Relaxed structures: MoS2

In a sheet of MoS2, every Mo atom was replaced by V, Nb or W. Each began in the structure of MoS2, and the atoms and the in-plane lattice relaxed within its symmetry.

A sheet of VS2, held on the lattice of MoS2, spin-polarized, relaxed in PBE (GPAW):
3
Lattice="3.1831 0 0 -1.5916 2.7567 0 0 0 16.1308" pbc="T T F"
S 0 1.838 6.57
V 1.592 0.919 8.065
S 0 1.838 9.561
